Crystal record: Hf3V3C5N (P4/mmm)

This crystal was derived from Ti3V3C5N (P4/mmm; itself made from TiC by substitution) by replacing Ti by Hf.

Our DFT code relaxed the cell in r2SCAN, with our DFT code's soft PAW datasets, plane waves to 500 eV, Gaussian smearing of 0.1 eV. A copy was also relaxed with the hybrid HSE06 (our DFT code) and PBEsol (our DFT code).

Computing times, on virtual CPUs of a shared AMD EPYC server
Method | k-points | One run
r2SCAN (our DFT code) | 12×12×3 | 2.4 min on 1 CPU
r2SCAN (VASP) | 12×12×3 | not given
PBEsol (our DFT code) | 12×12×3 | 84 s on 1 CPU
mTASK (VASP) | 12×12×3 | not given
r2SCAN+D3(BJ) (our DFT code) | 12×12×3 | 80 s on 1 CPU
HSE06 (our DFT code) | 11×11×3 | 41 s on 16 CPUs
HSE12 (our DFT code) | 11×11×3 | 53 s on 16 CPUs
PBEsol+DMFT (w2dynamics) | 12×12×4 | not given
One run is the wall time to compute the 12-atom cell from scratch, at fixed geometry with those k-points, plus any analysis of its bands, orbitals and charges, which differs between methods. DMFT's k-points and times are for primitive cells, which can have fewer atoms, and one run covers its bands and all the iterations of its loop.

r2SCAN tends to overstate a metal's moments. The formation energy's elemental references include diamond-cubic C. HSE06 tends to make a metal's bands too wide and its moments too large, so a GGA is often nearer to measurement. The density of states is a broadened average over interpolated bands, and can be 20% or more from the value at the Fermi level itself. The spins were started parallel, and another order may lie lower.

The crystal is tetragonal (P4/mmm). Its primitive cell in POSCAR format:
Hf3V3C5N
1.0
3.1536 0 0
0 3.1536 0
0 0 13.1054
C N Hf V
5 1 3 3
Direct
0 0 0
0.5 0.5 0.1673
0 0 0.3357
0 0 0.6643
0.5 0.5 0.8327
0.5 0.5 0.5
0.5 0.5 0
0.5 0.5 0.3356
0.5 0.5 0.6644
0 0 0.8343
0 0 0.1657
0 0 0.5

Method | Formation energy (eV/atom) | Spin moment per atom (μB) | Volume per atom (Å³) | Density of states within 0.4 eV of E_F (states/eV per atom)
r2SCAN | −0.810 | 0.19 | 10.86 | 0.42
HSE06 | n/a | 0.25 | n/a | 0.25
PBEsol | −0.706 | 0.02 | 10.53 | 0.51

It has no band gap in r2SCAN, and the states at the Fermi level are mainly V d. It has none in HSE06 or HSE12 either. With 15×15×4 k-points in place of 12×12×3, r2SCAN converged to another spin state. Dynamical mean-field theory (PBEsol+DMFT in w2dynamics; U = 5.8 eV and J = 0.64 eV on V d; a static U of 6 eV on N p) describes the paramagnet at 600 K. Such results depend on U and J, and some true Mott insulators stay metals. The paramagnet is a metal whose quasiparticles are damped, so its mass enhancement is rough. It has a mass enhancement of 1.9 and unscreened d moments of up to 1.2 μB.

At 0 K, the machine-learned potential MACE-MPA-0 finds it unstable, with imaginary vibration in a supercell of 48 atoms (down to 81i cm⁻¹).